Monoclinic NiZnO2 from first principles

This crystal was built from CoZnO2 (R3m; itself made from ZnO by substitution) by replacing Co by Ni.

PBEsol: plane-wave DFT (VASP), gave the structure
PET-OMat-S: machine-learned potential, relaxed for itself
SCAN: meta-GGA DFT (VASP), at the PBEsol geometry
revPBE: plane-wave DFT (GPAW), at the PBEsol geometry

Computing times, on virtual CPUs of a shared server
Method | k-points | One run
PBEsol (VASP) | 12×7×7 | not given
revPBE (GPAW) | 12×7×7 | 6.5 min on 8 CPUs
SCAN (VASP) | 12×7×7 | not given
PET-OMat-S | n/a | under 1 s on 1 CPU
One run is the wall time to compute the 8-atom cell from scratch, at fixed geometry with those k-points, plus any analysis of its bands, orbitals and charges, which differs between methods.

The density of states is a broadened average over interpolated bands, and can be 20% or more from the value at the Fermi level itself. PBEsol often misses the gap of magnetic compounds like this one. Bulk NiZnO2 was computed with one antiparallel order, which can lower its symmetry. At its relaxed geometry under PBEsol, the parallel order ends about 55 meV per magnetic atom lower, so the moment, gap and stability given are not the ground state's.

The crystal is monoclinic, Cm (No. 8), with a = 5.501 Å, b = 3.221 Å, c = 5.410 Å, β = 109.4°. Its sites are O 2a (0.367, 0, 0.109), 2a (0.881, 0, 0.626); Ni 2a (0.997, 0, 0.012); Zn 2a (0.505, 0, 0.503).

At 0 K, PET-OMat-S finds no imaginary vibration in a supercell of 16 atoms.

Property | Method and value
Formation energy (eV/atom) | PBEsol gives −0.955
Volume per atom (Å³) | PBEsol gives 11.30, PET-OMat-S gives 12.25
Bulk modulus (GPa) | PET-OMat-S gives 126
Density of states within 0.4 eV of E_F (states/eV per atom) | PBEsol gives 0.66, SCAN gives 0.38, revPBE gives 0.59

It has no band gap in PBEsol, and the states at the Fermi level are mainly Ni d. Local-orbital PBE in the program CP2K has no result, as it didn't converge within the allowed steps.